Relaxed structures: ZrCo2

Biaxial strain was applied to ZrCo2 in the (001) plane. Positive strain is tensile. The atoms and the rest of the lattice relaxed, so that the only stress is the imposed one.

ZrCo2 (Fd-3m), relaxed in rSCAN (GPAW):
{"group": "Fd-3m", "origin": 2, "cell": {"a": 6.839}, "sites": [["Co", "16d", 0, 0, 0.5], ["Zr", "8a", 0.125, 0.125, 0.125]]}

ZrCo2 (Fd-3m), +0.5% biaxial strain in the (001) plane, relaxed in PBEsol (GPAW):
{"group": "I4_1/amd", "origin": 2, "cell": {"a": 4.839, "c": 6.776}, "sites": [["Co", "8c", 0, 0, 0], ["Zr", "4b", 0, 0.25, 0.375]]}

ZrCo2 (Fd-3m), +1% biaxial strain in the (001) plane, relaxed in PBEsol (GPAW):
{"group": "I4_1/amd", "origin": 2, "cell": {"a": 4.863, "c": 6.744}, "sites": [["Co", "8c", 0, 0, 0], ["Zr", "4b", 0, 0.25, 0.375]]}

ZrCo2 (Fd-3m), +1.5% biaxial strain in the (001) plane, relaxed in PBEsol (GPAW):
{"group": "I4_1/amd", "origin": 2, "cell": {"a": 4.887, "c": 6.711}, "sites": [["Co", "8c", 0, 0, 0], ["Zr", "4b", 0, 0.25, 0.375]]}

ZrCo2 (Fd-3m), +1.5% biaxial strain in the (001) plane, other dimensions held, relaxed in PBEsol (GPAW):
{"group": "I4_1/amd", "origin": 2, "cell": {"a": 4.887, "c": 6.809}, "sites": [["Co", "8c", 0, 0, 0], ["Zr", "4b", 0, 0.25, 0.375]]}
